Relaxed structures: In2Ga3As3Sb2

Films of In2Ga3As3Sb2 with (010) faces were cut to different thicknesses. Each has the bulk's composition, and bare surfaces. Indices refer to the conventional cell of the ordered crystal (Cm). The in-plane lattice was held at the bulk's, and all atoms relaxed.

In2Ga3As3Sb2 (Cm), relaxed in r2SCAN:
{"group": "Cm", "cell": {"a": 14.156, "b": 4.258, "c": 10.428, "beta": 119.55}, "sites": [["As", "2a", 0.2149, 0, 0.0673], ["As", "2a", 0.3028, 0.5, 0.4376], ["As", "2a", 0.4945, 0.5, 0.2476], ["Ga", "2a", 0.1981, 0, 0.8209], ["Ga", "2a", 0.3057, 0.5, 0.2017], ["Ga", "2a", 0.3875, 0, 0.5772], ["In", "2a", 0.0092, 0, 0.005], ["In", "2a", 0.1022, 0.5, 0.3972], ["Sb", "2a", 0.097, 0.5, 0.6643], ["Sb", "2a", 0.388, 0, 0.831]]}

In2Ga3As3Sb2 (Cm), relaxed in PBEsol:
{"group": "Cm", "cell": {"a": 14.104, "b": 4.246, "c": 10.392, "beta": 119.56}, "sites": [["As", "2a", 0.2149, 0, 0.0677], ["As", "2a", 0.3028, 0.5, 0.4378], ["As", "2a", 0.4946, 0.5, 0.2476], ["Ga", "2a", 0.1981, 0, 0.821], ["Ga", "2a", 0.3055, 0.5, 0.2016], ["Ga", "2a", 0.3874, 0, 0.5769], ["In", "2a", 0.0092, 0, 0.0049], ["In", "2a", 0.1023, 0.5, 0.3973], ["Sb", "2a", 0.0971, 0.5, 0.6642], ["Sb", "2a", 0.3881, 0, 0.8309]]}

In2Ga3As3Sb2 (Cm), relaxed in r2SCAN+D3(BJ)-ATM:
{"group": "Cm", "cell": {"a": 14.098, "b": 4.24, "c": 10.384, "beta": 119.55}, "sites": [["As", "2a", 0.2151, 0, 0.0676], ["As", "2a", 0.3028, 0.5, 0.4375], ["As", "2a", 0.4945, 0.5, 0.2476], ["Ga", "2a", 0.1981, 0, 0.8211], ["Ga", "2a", 0.3057, 0.5, 0.2017], ["Ga", "2a", 0.3873, 0, 0.5769], ["In", "2a", 0.0093, 0, 0.005], ["In", "2a", 0.1023, 0.5, 0.3975], ["Sb", "2a", 0.0969, 0.5, 0.6644], ["Sb", "2a", 0.3879, 0, 0.8308]]}

The (010) surface of In2Ga3As3Sb2 (Cm), 4.2 Å film, relaxed in r2SCAN:
20
Lattice="12.7886 0.0004 0 -2.8117 10.0418 0 0 0 15.1231" pbc="T T F"
Sb 10.117 5.568 5.999
Sb -0.963 9.478 6.051
As 4.552 7.512 6.296
As 8.622 1.268 6.436
As 2.99 3.42 6.405
Ga -0.8 7.058 7.111
In 10.39 3.054 7.233
Ga 3.372 1.197 7.312
Ga 6.151 9.048 7.29
In 4.75 5.121 7.36
In 12.55 0.1 7.763
Ga 1.163 4.027 7.833
Ga 8.36 6.218 7.811
In 2.59 8.074 7.89
Ga 7 2.037 8.012
As 0.822 6.288 8.687
As 7.978 8.441 8.718
As -0.436 2.491 8.827
Sb 5.129 0.547 9.124
Sb 6.837 4.457 9.072

The (010) surface of In2Ga3As3Sb2 (Cm), 4.2 Å film, relaxed in PBEsol:
20
Lattice="12.739 -0.0001 0 -2.8012 10.0077 0 0 0 15.1231" pbc="T T F"
Sb 10.096 5.551 6.01
Sb -0.968 9.437 6.073
As 4.53 7.489 6.27
As 8.609 1.26 6.394
As 2.97 3.406 6.376
In 10.347 3.044 7.248
Ga -0.793 7.033 7.155
Ga 3.353 1.196 7.321
In 4.719 5.106 7.346
Ga 6.126 9.017 7.291
In 12.489 0.102 7.777
Ga 1.157 4.013 7.832
Ga 8.322 6.2 7.802
In 2.577 8.048 7.876
Ga 6.977 2.029 7.968
As 0.839 6.264 8.729
As 7.939 8.41 8.747
As -0.439 2.485 8.853
Sb 5.127 0.547 9.114
Sb 6.802 4.433 9.05

The (010) surface of In2Ga3As3Sb2 (Cm), 6.4 Å film, relaxed in r2SCAN:
30
Lattice="12.7886 0.0004 0 -2.8117 10.0418 0 0 0 17.2462" pbc="T T F"
Sb -1.297 9.517 6.085
Sb 9.949 5.675 6.186
As 4.351 7.631 6.246
As 8.507 1.281 6.374
As 2.62 3.565 6.375
In 4.705 5.105 6.831
Ga 3.256 1.28 6.882
In 10.453 2.983 6.851
Ga -0.748 7.087 6.932
Ga 6.203 9.02 6.978
Sb 5.138 0.615 8.623
Ga 7.555 1.789 8.623
As -0.449 2.47 8.623
Ga 1.585 3.932 8.623
Sb 6.775 4.367 8.623
Ga 8.832 6.064 8.623
As 0.894 6.366 8.623
In 3.096 7.927 8.623
As 7.941 8.418 8.623
In -2.61 9.93 8.623
Ga -0.748 7.087 10.314
Ga 6.203 9.02 10.268
Ga 3.256 1.28 10.364
In 10.453 2.983 10.396
In 4.705 5.105 10.415
As 8.507 1.281 10.872
As 2.62 3.565 10.871
As 4.351 7.631 11
Sb 9.949 5.675 11.061
Sb -1.297 9.517 11.161

The (010) surface of In2Ga3As3Sb2 (Cm), 6.4 Å film, relaxed in PBEsol:
30
Lattice="12.739 -0.0001 0 -2.8012 10.0077 0 0 0 17.2462" pbc="T T F"
Sb -1.3 9.48 6.09
Sb 9.9 5.659 6.192
As 4.328 7.61 6.242
As 8.46 1.28 6.363
As 2.597 3.556 6.369
Ga 3.238 1.274 6.9
In 10.398 2.978 6.874
In 4.677 5.091 6.856
Ga -0.749 7.063 6.955
Ga 6.181 8.991 6.994
Sb 5.132 0.614 8.623
Ga 7.552 1.776 8.623
As -0.443 2.457 8.623
Ga 1.597 3.91 8.623
Sb 6.753 4.347 8.623
Ga 8.812 6.038 8.623
As 0.91 6.339 8.623
In 3.107 7.896 8.623
As 7.927 8.388 8.623
In -2.578 9.89 8.623
Ga 3.238 1.274 10.346
Ga -0.749 7.063 10.292
Ga 6.181 8.991 10.252
In 10.398 2.978 10.372
In 4.677 5.091 10.39
As 8.46 1.28 10.883
As 2.597 3.556 10.877
As 4.328 7.61 11.004
Sb 9.9 5.659 11.054
Sb -1.3 9.48 11.157

The (010) surface of In2Ga3As3Sb2 (Cm), 8.5 Å film, relaxed in r2SCAN:
40
Lattice="12.7886 0.0004 0 -2.8117 10.0418 0 0 0 19.3692" pbc="T T F"
Sb -1.242 9.486 6.045
Sb 9.949 5.686 6.15
As 4.347 7.64 6.186
As 8.513 1.311 6.389
As 2.593 3.547 6.375
In 4.628 5.131 6.896
Ga 3.222 1.28 6.963
In 10.395 3.041 7.019
Ga -0.797 7.08 7.05
Ga 6.118 9.056 7.077
In -2.72 9.962 8.434
Ga 7.428 1.856 8.526
Ga 8.673 6.156 8.457
In 2.985 7.934 8.452
Ga 1.519 3.932 8.566
Sb 6.688 4.409 8.622
Sb 5.085 0.617 8.684
As -0.498 2.488 8.725
As 0.847 6.345 8.707
As 7.842 8.485 8.695
As 4.49 7.509 10.644
As 8.647 1.325 10.662
As 2.854 3.464 10.674
Sb 10.073 5.638 10.685
Sb -1.113 9.429 10.747
Ga -0.373 6.877 10.843
Ga 6.507 8.953 10.803
Ga 3.685 1.134 10.912
In 10.786 2.913 10.917
In 5.08 4.941 10.935
Ga 7.003 2.059 12.319
Ga 1.13 4.035 12.292
Ga 8.211 6.302 12.407
In 2.595 8.062 12.35
In 12.428 0.11 12.473
As 0.713 6.332 12.98
As 7.581 8.568 12.994
Sb 4.96 0.665 13.22
As -0.641 2.619 13.183
Sb 6.558 4.465 13.325

The (010) surface of In2Ga3As3Sb2 (Cm), 8.5 Å film, relaxed in PBEsol:
40
Lattice="12.739 -0.0001 0 -2.8012 10.0077 0 0 0 19.3692" pbc="T T F"
Sb -1.247 9.448 6.057
Sb 9.908 5.667 6.155
As 4.322 7.618 6.188
As 8.478 1.309 6.371
As 2.578 3.54 6.366
In 4.603 5.119 6.929
Ga 3.2 1.277 6.985
In 10.343 3.035 7.051
Ga -0.805 7.059 7.085
Ga 6.089 9.029 7.097
In -2.704 9.923 8.441
Ga 7.411 1.843 8.516
Ga 8.646 6.135 8.455
In 2.978 7.907 8.456
Ga 1.524 3.916 8.564
Sb 6.668 4.388 8.633
Sb 5.07 0.615 8.695
As -0.491 2.476 8.735
As 0.852 6.321 8.724
As 7.817 8.457 8.708
As 8.622 1.317 10.645
As 4.478 7.48 10.634
As 2.849 3.453 10.661
Sb 10.039 5.619 10.675
Sb -1.102 9.392 10.737
Ga 6.493 8.92 10.806
Ga 3.677 1.131 10.914
In 10.748 2.903 10.913
In 5.066 4.919 10.928
Ga -0.36 6.847 10.853
Ga 6.965 2.055 12.284
Ga 1.12 4.025 12.272
In 2.573 8.039 12.319
In 12.373 0.115 12.44
Ga 8.169 6.281 12.384
As 0.708 6.313 12.998
As 7.547 8.544 13.003
Sb 4.939 0.663 13.214
As -0.647 2.614 13.182
Sb 6.523 4.444 13.313

The (010) surface of In2Ga3As3Sb2 (Cm), 8.5 Å film, relaxed in r2SCAN+D3(BJ)-ATM:
40
Lattice="12.7348 0.0012 0 -2.7992 10.0002 0 0 0 19.3692" pbc="T T F"
Sb -1.237 9.446 6.044
Sb 9.903 5.664 6.15
As 4.326 7.61 6.182
As 8.477 1.308 6.386
As 2.574 3.536 6.376
In 4.609 5.109 6.903
Ga 3.209 1.277 6.967
In 10.355 3.029 7.027
Ga -0.794 7.049 7.055
Ga 6.094 9.019 7.079
In 2.973 7.901 8.448
In -2.705 9.918 8.432
Ga 7.4 1.848 8.524
Ga 8.64 6.131 8.457
Ga 1.515 3.916 8.569
Sb 6.66 4.39 8.63
Sb 5.064 0.616 8.689
As -0.495 2.477 8.735
As 0.843 6.318 8.713
As 7.81 8.452 8.699
As 4.473 7.478 10.634
As 8.61 1.319 10.656
As 2.842 3.451 10.671
Sb 10.032 5.617 10.681
Sb -1.107 9.39 10.74
Ga -0.367 6.847 10.846
Ga 6.482 8.917 10.8
Ga 3.672 1.13 10.912
In 10.74 2.901 10.921
In 5.062 4.919 10.937
Ga 6.973 2.05 12.314
Ga 1.126 4.018 12.29
In 2.588 8.029 12.342
Ga 8.176 6.277 12.402
In 12.376 0.109 12.466
As 0.71 6.307 12.983
As 7.542 8.537 12.993
Sb 4.935 0.663 13.219
As -0.641 2.609 13.187
Sb 6.53 4.447 13.326
